Crystal record: MgHgSi2Sb4 (I-4)

MgHgSi2Sb4 was derived from MgHgSi2P4 (I-4) by replacing P by Sb.

Structure relaxed by r2SCAN in the program VASP. Also run on that structure: the hybrid HSE06 (VASP). Relaxed separately: PBEsol (VASP).

Computing times, on virtual CPUs of a shared Intel Xeon server
Method | k-points | One run
r2SCAN (VASP) | 7×7×7 | not given
PBEsol (VASP) | 7×7×7 | not given
GLLB-SC (GPAW) | 7×7×7 | 5.4 min on 2 CPUs
MN15-L (VASP) | 7×7×7 | not given
M05-2X (VASP) | 4×4×4 | not given
HSE06 (VASP) | 4×4×4 | not given
One run is the wall time to compute the 8-atom cell from scratch, at fixed geometry with those k-points, plus any analysis of its bands, orbitals and charges, which differs between methods.

Spin-orbit coupling is left out of the properties listed below, though the crystal holds Hg and Sb. The thermal expansion is from quasi-harmonic theory to first order, for the perfect crystal. Against 74 measured crystals, r2SCAN's mean coefficient was typically 10% off, and one time in ten 30% or more. PBEsol's was no worse, at 9% and 21%. The phonons were computed in supercells, with k-meshes of their own.

The crystal is tetragonal (I-4). Its primitive cell in POSCAR format:
MgHgSi2Sb4
1.0
-3.1758 3.1758 6.0076
3.1758 -3.1758 6.0076
3.1758 3.1758 -6.0076
Mg Si Sb Hg
1 2 4 1
Direct
0 0 0
0.5 0.5 0
0.75 0.25 0.5
0.4023 0.8754 0.0295
0.1246 0.1541 0.5269
0.8459 0.3728 0.9705
0.6272 0.5977 0.4731
0.25 0.75 0.5

Band gap (eV): r2SCAN gives 0.50, HSE06 gives 0.77, PBEsol gives 0.19
Formation energy (eV/atom): r2SCAN gives 0.004, PBEsol gives 0.063
Volume per atom (Å³): r2SCAN gives 30.30, PBEsol gives 29.93
Mean linear thermal expansion coefficient at 300 K (10⁻⁶/K): r2SCAN gives 5.45, PBEsol gives 3.58

In r2SCAN the gap is direct; the valence edge is mainly Sb p; the conduction edge is mainly Sb s, Hg s and Si s. In GPAW, PBEsol gives a band gap of 0.27 eV (while in VASP it gives 0.19 eV). M05-2X typically makes a semiconductor's gap 2.1 eV too wide. The hybrid M05-2X in the program VASP disagrees on the band gap, giving 2.72 eV.

At 0 K, r2SCAN finds no imaginary vibration at the zone centre.